Relaxed structures: Sc8PdCu2

The amount of Ag in Sc8PdCu2 was varied, by putting it in place of one Cu atom in cells of 44 and 22 atoms. In each cell the atoms and the lattice relaxed.

Sc8PdCu2 (C2/m), relaxed in HSE06:
{"group": "C2/m", "cell": {"a": 16.016, "b": 4.787, "c": 6.338, "beta": 109.41}, "sites": [["Cu", "4i", 0.1805, 0.5, 0.7038], ["Pd", "2a", 0, 0, 0], ["Sc", "4i", 0.0313, 0.5, 0.785], ["Sc", "4i", 0.0951, 0, 0.4508], ["Sc", "4i", 0.1719, 0, 0.9772], ["Sc", "4i", 0.1953, 0.5, 0.3119]]}

Sc8PdCu2 (C2/m), relaxed in HSE12:
{"group": "C2/m", "cell": {"a": 15.994, "b": 4.799, "c": 6.344, "beta": 109.79}, "sites": [["Cu", "4i", 0.1799, 0.5, 0.7012], ["Pd", "2a", 0, 0, 0], ["Sc", "4i", 0.0314, 0.5, 0.7859], ["Sc", "4i", 0.0957, 0, 0.4493], ["Sc", "4i", 0.1724, 0, 0.9771], ["Sc", "4i", 0.1945, 0.5, 0.3103]]}

Ag substituting for Cu in Sc8PdCu2 (C2/m), 12.5% Ag, relaxed in r2SCAN:
44
Lattice="5.9419 2.3778 5.9729 0.0015 9.508 -0.0003 -10.0812 2.3752 6.0086" pbc="T T T"
Pd 0.003 4.765 0.009
Sc -0.936 2.377 1.302
Sc -0.938 7.13 1.317
Sc 0.564 4.753 2.734
Sc 0.602 9.51 2.721
Sc -2.641 4.741 3.274
Sc -2.625 9.519 3.281
Sc -4.565 2.374 4.128
Sc 3.425 4.745 4.11
Sc -4.543 7.132 4.081
Cu 1.473 2.371 4.224
Cu -6.591 4.746 4.241
Cu 1.449 7.138 4.229
Cu -6.602 9.514 4.24
Sc 3.423 9.517 4.211
Sc -1.084 2.382 4.647
Sc -1.113 7.126 4.702
Sc -7.357 2.371 5.78
Sc 0.722 4.752 5.872
Sc -7.28 7.135 5.852
Sc 0.705 9.511 5.86
Pd -2.063 4.757 5.976
Pd -2.07 9.502 5.988
Pd 5.912 11.874 5.982
Sc -4.857 4.796 6.11
Sc 3.145 7.113 6.137
Sc -4.859 9.464 6.109
Sc 3.141 11.904 6.151
Sc -2.927 11.883 7.23
Sc -3.013 7.132 7.3
Cu 2.453 9.507 7.711
Cu 2.442 4.755 7.754
Cu -5.586 7.128 7.767
Ag -5.58 11.885 7.759
Sc -7.596 4.776 7.861
Sc 0.433 7.142 7.878
Sc -7.601 9.484 7.869
Sc 0.436 11.875 7.889
Sc -1.475 4.763 8.679
Sc -1.5 9.499 8.712
Sc -4.717 4.792 9.279
Sc -4.735 9.467 9.275
Sc -3.204 7.148 10.679
Sc -3.218 11.868 10.669

Ag substituting for Cu in Sc8PdCu2 (C2/m), 12.5% Ag, relaxed in PBEsol:
44
Lattice="5.871 2.3448 5.9357 0.0011 9.3762 0 -9.9535 2.3428 5.9636" pbc="T T T"
Pd 0.004 4.697 0.011
Sc -0.917 2.344 1.306
Sc -0.918 7.031 1.315
Sc 0.554 4.688 2.726
Sc 0.594 9.378 2.711
Sc -2.607 4.679 3.241
Sc -2.591 9.385 3.248
Sc -4.504 2.341 4.112
Sc 3.389 4.679 4.092
Sc -4.485 7.033 4.064
Cu 1.46 2.338 4.194
Cu -6.5 4.681 4.207
Cu 1.44 7.039 4.2
Cu -6.509 9.382 4.207
Sc 3.385 9.385 4.197
Sc -1.081 2.348 4.61
Sc -1.106 7.028 4.657
Sc -7.269 2.338 5.73
Sc 0.711 4.687 5.824
Sc -7.191 7.036 5.8
Sc 0.695 9.379 5.811
Pd -2.036 4.693 5.933
Pd -2.043 9.37 5.945
Pd 5.838 11.712 5.945
Sc -4.788 4.729 6.075
Sc 3.114 7.012 6.104
Sc -4.791 9.334 6.076
Sc 3.106 11.74 6.117
Sc -2.878 11.719 7.198
Sc -2.962 7.033 7.259
Cu 2.406 4.689 7.707
Cu -5.517 7.029 7.711
Cu 2.417 9.375 7.663
Ag -5.516 11.721 7.707
Sc -7.502 4.712 7.795
Sc 0.429 7.043 7.813
Sc -7.506 9.351 7.801
Sc 0.434 11.711 7.825
Sc -1.452 4.696 8.629
Sc -1.478 9.369 8.661
Sc -4.648 4.725 9.204
Sc -4.667 9.337 9.204
Sc -3.168 7.048 10.602
Sc -3.182 11.704 10.584

Ag substituting for Cu in Sc8PdCu2 (C2/m), 12.5% Ag, relaxed in HSE06:
44
Lattice="5.9308 2.4029 5.9725 0.0026 9.6051 0 -10.0996 2.3985 6.0459" pbc="T T T"
Pd 0.005 4.823 0.004
Sc -0.938 2.4 1.292
Sc -0.943 7.203 1.316
Sc 0.567 4.799 2.717
Sc 0.609 9.61 2.705
Sc -2.668 4.782 3.317
Sc -2.647 9.624 3.324
Sc 3.42 4.791 4.128
Sc -4.545 7.208 4.115
Sc -4.575 2.394 4.157
Cu 1.48 2.396 4.212
Cu -6.597 4.793 4.248
Cu 1.445 7.211 4.218
Sc 3.431 9.617 4.221
Cu -6.612 9.612 4.251
Sc -1.084 2.41 4.654
Sc -1.122 7.196 4.737
Sc -7.361 2.395 5.812
Sc 0.716 4.798 5.889
Sc -7.289 7.208 5.88
Sc 0.7 9.611 5.869
Pd -2.073 4.806 5.996
Pd -2.082 9.6 6.007
Pd 5.909 11.985 5.982
Sc -4.88 4.839 6.138
Sc 3.127 7.188 6.147
Sc -4.882 9.566 6.142
Sc 3.126 12.023 6.164
Sc -2.946 12.006 7.212
Sc -3.037 7.204 7.314
Cu 2.432 9.603 7.743
Cu 2.425 4.805 7.783
Cu -5.616 7.2 7.818
Ag -5.594 12.005 7.808
Sc -7.622 4.822 7.881
Sc 0.409 7.223 7.883
Sc -7.633 9.583 7.889
Sc 0.403 11.989 7.894
Sc -1.479 4.818 8.676
Sc -1.514 9.589 8.71
Sc -4.764 4.842 9.335
Sc -4.787 9.561 9.331
Sc -3.227 7.223 10.716
Sc -3.243 11.988 10.722

Ag substituting for Cu in Sc8PdCu2 (C2/m), 12.5% Ag, relaxed in HSE12:
44
Lattice="5.8971 2.4092 5.9412 0.0026 9.63 0.0001 -10.1113 2.4048 6.0831" pbc="T T T"
Pd 0.005 4.845 0.006
Pd -0.02 9.598 0.014
Sc -0.937 2.406 1.281
Sc -0.944 7.222 1.322
Sc 0.568 4.81 2.706
Sc 0.614 9.637 2.695
Sc -2.69 4.79 3.338
Sc -2.67 9.654 3.344
Sc 3.403 4.8 4.126
Sc -4.543 7.226 4.138
Sc -4.582 2.4 4.176
Cu 1.46 2.402 4.184
Cu 1.422 7.229 4.19
Sc 3.425 9.644 4.215
Cu -6.61 4.804 4.255
Cu -6.63 9.639 4.259
Sc -1.099 2.418 4.655
Sc -1.14 7.213 4.753
Sc -7.367 2.402 5.829
Sc 0.7 4.809 5.885
Sc -7.295 7.227 5.899
Sc 0.684 9.637 5.86
Pd -2.093 4.816 5.998
Pd -2.103 9.627 6.009
Sc 3.088 7.209 6.134
Sc -4.907 4.85 6.153
Sc -4.911 9.592 6.159
Sc 3.085 12.051 6.152
Sc -2.976 12.039 7.201
Sc -3.068 7.222 7.321
Cu 2.405 9.627 7.741
Cu 2.401 4.819 7.782
Ag -5.615 12.035 7.841
Sc -7.652 4.835 7.893
Cu -5.644 7.22 7.854
Sc 0.366 7.246 7.866
Sc -7.668 9.608 7.898
Sc 0.35 12.015 7.875
Sc -1.508 4.837 8.66
Sc -1.544 9.608 8.696
Sc -4.809 4.861 9.357
Sc -4.841 9.579 9.353
Sc -3.267 7.243 10.712
Sc -3.286 12.02 10.729

Ag substituting for Cu in Sc8PdCu2 (C2/m), 25% Ag, relaxed in r2SCAN:
22
Lattice="2.082 4.7722 -6.0187 2.0803 -4.7716 -6.0189 -8.0135 2.3845 0.0319" pbc="T T T"
Sc -1.376 -0.009 -10.144
Sc -3.273 2.379 -9.271
Sc 1.493 -0.057 -8.727
Cu -2.382 -0.001 -7.773
Sc -0.427 2.381 -7.81
Cu -2.436 4.772 -7.769
Sc -4.94 0.016 -7.355
Sc -5 4.757 -7.298
Sc -3.21 -2.381 -6.203
Sc -3.147 2.381 -6.126
Pd -5.926 2.401 -5.995
Pd 2.061 4.75 -6.014
Sc -0.722 4.752 -5.867
Sc -0.702 0.019 -5.849
Sc 1.24 -2.391 -4.797
Sc 1.133 2.391 -4.689
Ag -1.409 -2.386 -4.231
Cu -1.442 2.386 -4.218
Sc -3.443 0.01 -4.099
Sc -5.364 2.392 -3.281
Sc -0.572 0.057 -2.692
Sc -2.521 2.39 -1.854

Ag substituting for Cu in Sc8PdCu2 (C2/m), 25% Ag, relaxed in PBEsol:
22
Lattice="2.0522 4.7074 -5.9758 2.0507 -4.7068 -5.9758 -7.9131 2.3522 0.0268" pbc="T T T"
Sc -1.367 -0.011 -10.085
Sc -3.236 2.348 -9.202
Sc 1.473 -0.053 -8.675
Cu -2.354 0 -7.721
Sc -0.424 2.349 -7.741
Cu -2.4 4.707 -7.72
Sc -4.894 0.016 -7.305
Sc -4.949 4.692 -7.268
Sc -3.178 -2.352 -6.172
Sc -3.115 2.352 -6.096
Pd -5.857 2.367 -5.958
Pd 2.029 4.688 -5.973
Sc -0.692 0.017 -5.802
Sc -0.712 4.689 -5.819
Sc 1.229 -2.358 -4.739
Sc 1.124 2.358 -4.652
Ag -1.407 -2.353 -4.199
Cu -1.433 2.353 -4.191
Sc -3.402 0.012 -4.086
Sc -5.297 2.359 -3.254
Sc -0.564 0.053 -2.684
Sc -2.484 2.357 -1.832

Ag substituting for Cu in Sc8PdCu2 (C2/m), 25% Ag, relaxed in HSE06:
22
Lattice="2.109 4.8148 -6.0515 2.1073 -4.8104 -6.0487 -8.0173 2.4048 0.0659" pbc="T T T"
Sc -1.356 0.012 -10.2
Sc -3.279 2.395 -9.294
Sc 1.475 -0.091 -8.721
Cu -2.3 0.002 -7.814
Sc -0.385 2.394 -7.83
Cu -2.394 4.818 -7.792
Sc -4.862 0.02 -7.449
Sc -4.965 4.8 -7.272
Sc -3.157 -2.385 -6.188
Sc -3.106 2.391 -6.123
Pd -5.865 2.452 -6.005
Pd -5.896 7.156 -5.973
Sc -0.7 4.794 -5.859
Sc -0.679 0.02 -5.829
Sc 1.297 -2.414 -4.968
Sc 1.152 2.414 -4.71
Ag -1.331 -2.408 -4.201
Cu -1.441 2.414 -4.194
Sc -3.475 -0.004 -4.109
Sc -5.383 2.423 -3.295
Sc -0.622 0.097 -2.644
Sc -2.557 2.419 -1.843
